Relaxed structures: Cd3Se2S

Films of Cd3Se2S with (100) faces were cut to different thicknesses. Each has the bulk's composition, and bare surfaces. Indices refer to the conventional cell of the ordered crystal (Imm2). On the cubic axes of the simpler crystal in which S and Se aren't told apart, (100) is of the type {110}. The in-plane lattice was held at the bulk's, and all atoms relaxed.

The (100) surface of Cd3Se2S (Imm2), 4.3 Å film, relaxed in PBE (Quantum ESPRESSO):
12
Lattice="6.1091 0 0 0 12.9726 0 0 0 15.1598" pbc="T T F"
Se 4.358 4.293 6.216
Se 4.358 8.68 6.216
S 4.356 0 6.481
Cd 3.255 6.486 7.147
Cd 3.291 2.134 7.267
Cd 3.291 10.839 7.267
Cd 0.237 4.353 7.892
Cd 0.237 8.62 7.892
Cd 0.2 0 8.013
S 1.301 6.486 8.679
Se 1.304 2.194 8.944
Se 1.304 10.779 8.944

The (100) surface of Cd3Se2S (Imm2), 6.5 Å film, relaxed in PBE (Quantum ESPRESSO):
18
Lattice="6.1091 0 0 0 12.9726 0 0 0 17.3197" pbc="T T F"
Se 4.566 4.346 6.309
Se 4.566 8.626 6.309
S 4.547 0 6.436
Cd 3.33 2.126 6.896
Cd 3.201 6.486 6.93
Cd 3.33 10.846 6.896
Cd 5.848 0 8.66
Se 1.348 2.174 8.66
Cd 5.883 4.388 8.66
S 1.338 6.486 8.66
Cd 5.883 8.584 8.66
Se 1.348 10.799 8.66
Cd 3.33 2.126 10.424
Cd 3.201 6.486 10.39
Cd 3.33 10.846 10.424
S 4.547 0 10.884
Se 4.566 4.346 11.011
Se 4.566 8.626 11.011

The (100) surface of Cd3Se2S (Imm2), 8.6 Å film, relaxed in PBE (Quantum ESPRESSO):
24
Lattice="6.1091 0 0 0 12.9726 0 0 0 19.4795" pbc="T T F"
Se 4.541 4.336 6.246
Se 4.541 8.636 6.246
S 4.531 0 6.428
Cd 3.372 2.131 7.029
Cd 3.372 10.842 7.029
Cd 3.278 6.486 7.053
Cd 6.021 4.384 8.445
Cd 6.021 8.588 8.445
Cd 5.929 0 8.534
S 1.402 6.486 8.73
Se 1.405 2.162 8.77
Se 1.405 10.81 8.77
S 4.457 0 10.749
Se 4.459 4.324 10.71
Se 4.459 8.649 10.71
Cd 2.875 6.486 10.945
Cd 2.967 2.102 11.035
Cd 2.967 10.871 11.035
Cd 0.224 0 12.426
Cd 0.318 4.355 12.451
Cd 0.318 8.617 12.451
S 1.476 6.486 13.051
Se 1.486 2.15 13.233
Se 1.486 10.823 13.233
